Crystal record: NbVP2 (Imm2)

The starting structure is that of NbAs (I4_1md), with As replaced by P and half of the Nb replaced by V in one ordered arrangement.

The geometry is from PBE (VASP, 500 eV cutoff) under symmetry constraints. Values from the machine-learned potential PET-MAD-S 1.6 follow a separate relaxation.

Computing times, on virtual CPUs of a shared server
Method | k-points | One run
PBE (VASP) | 11×11×11 | 3.2 min on 1 CPU
PET-MAD-S 1.6 | n/a | under 1 s on 1 CPU
One run is the wall time to compute the 4-atom cell from scratch, at fixed geometry with those k-points, plus any analysis of its bands, orbitals and charges, which differs between methods.

The density of states is a broadened average over interpolated bands, and can be 20% or more from the value at the Fermi level itself. The orbitals' densities at the program's own Fermi level add up to more than the PBE density of states. Two such values in three are over 10% too low, and some by half. The formation energy's elemental references include orthorhombic P. The Fermi velocity is from interpolated bands, which at times puts it 10 to 20% too low.

The crystal is orthorhombic (Imm2). Its primitive cell in POSCAR format:
NbVP2
1.0
0 -3.241 0
-3.2844 0 0
1.6422 -1.6205 -5.5203
P V Nb
2 1 1
Direct
0.924 0.076 0.1521
0.1603 0.3397 0.6795
0.4989 0.5011 0.0022
0.7509 0.7491 0.4983

Property | PBE | PET-MAD-S 1.6
Formation energy (eV/atom) | −0.910 | −0.988
Volume per atom (Å³) | 14.69 | 14.65
Bulk modulus (GPa) | 181 | 173
Density of states at E_F (states/eV per atom) | 0.24 | n/a
Shear modulus (GPa) | 109 | 113
Debye temperature from elasticity (K) | 583 | 592
Highest phonon at Γ (cm⁻¹) | 389 | 389
Mean Fermi velocity (10⁵ m/s) | 2.5 | n/a

It has no band gap in PBE, and the states at the Fermi level are mainly V d and Nb d.

At 0 K, PBE finds no imaginary vibration at the zone centre.